Computed properties of Au2AlGaS4 (I222)

Au2AlGaS4 was modelled from AuAlS2 (Ibam) by replacing 50% of the Al by Ga in an ordered pattern.

How was it computed?
The geometry is from HSE06+D3 (VASP, 450 eV cutoff) under symmetry constraints. Values from r2SCAN+D3(BJ) (VASP) and the machine-learned potential PET-OMat-S+D3(BJ) follow a separate relaxation.

Computing times, on virtual CPUs of a shared Intel Xeon server
Method | k-points | One run
HSE06+D3 (VASP) | 2×2×2 | 6.3 min on 1 CPU
r2SCAN+D3(BJ) (VASP) | 6×6×6 | 3.6 min on 2 CPUs
revTPSS (VASP) | 6×6×6 | 12 min on 1 CPU
DD-RSH-CAM (VASP) | 3×3×3 | 2.9 min on 6 CPUs
PET-OMat-S+D3(BJ) | n/a | under 1 s on 1 CPU
One run is the wall time to compute the 8-atom cell from scratch, at fixed geometry with those k-points, plus any analysis of its bands, orbitals and charges, which differs between methods. One run of DD-RSH-CAM (VASP) leaves out the run for its permittivity. Semilocal runs correct the energies, forces and stresses of HSE06+D3 (VASP) for a coarse k-mesh, and a single run's time leaves them out.

The formation energy's elemental references include the S8 molecule. HSE06+D3 (VASP): In tests on layered crystals, this functional mostly had a layer's own lattice within 1%, but put the layers 2 to 3% too far apart. The HSE06+D3 k-mesh is coarse, which can put its gap about 0.1 eV off.

Where are the atoms?
The crystal is orthorhombic (I222). Its primitive cell in extended XYZ format, in Å:
8
Lattice="-3.2043 4.532 3.0344 3.2043 -4.532 3.0344 3.2043 4.532 -3.0344" pbc="T T T"
Ga 0 4.532 1.517
Al 3.204 0 1.517
S 1.215 3.325 3.049
S 1.989 1.207 0.015
S 1.215 5.739 -0.015
S 1.989 -1.207 3.02
Au 0 0 3.021
Au 0 0 0.013

What does the calculation predict?
Property | Method and value
Band gap (eV) | HSE06+D3 gives 2.13, r2SCAN+D3(BJ) gives 1.39
Formation energy (eV/atom) | r2SCAN+D3(BJ) gives −0.729, PET-OMat-S+D3(BJ) gives −0.634
Volume per atom (Å³) | HSE06+D3 gives 22.03, r2SCAN+D3(BJ) gives 21.35, PET-OMat-S+D3(BJ) gives 21.01
Bulk modulus (GPa) | HSE06+D3 gives 24, r2SCAN+D3(BJ) gives 33, PET-OMat-S+D3(BJ) gives 31

In HSE06+D3 the gap is direct; the valence edge is mainly Au d and S p; the conduction edge is mainly Ga s and Au p. VdW-DF2 in the program VASP disagrees on the volume per atom, giving 24.65 Å³.

What is known of its stability?
At 0 K, rev-vdW-DF2 in the program VASP finds no imaginary vibration at the zone centre.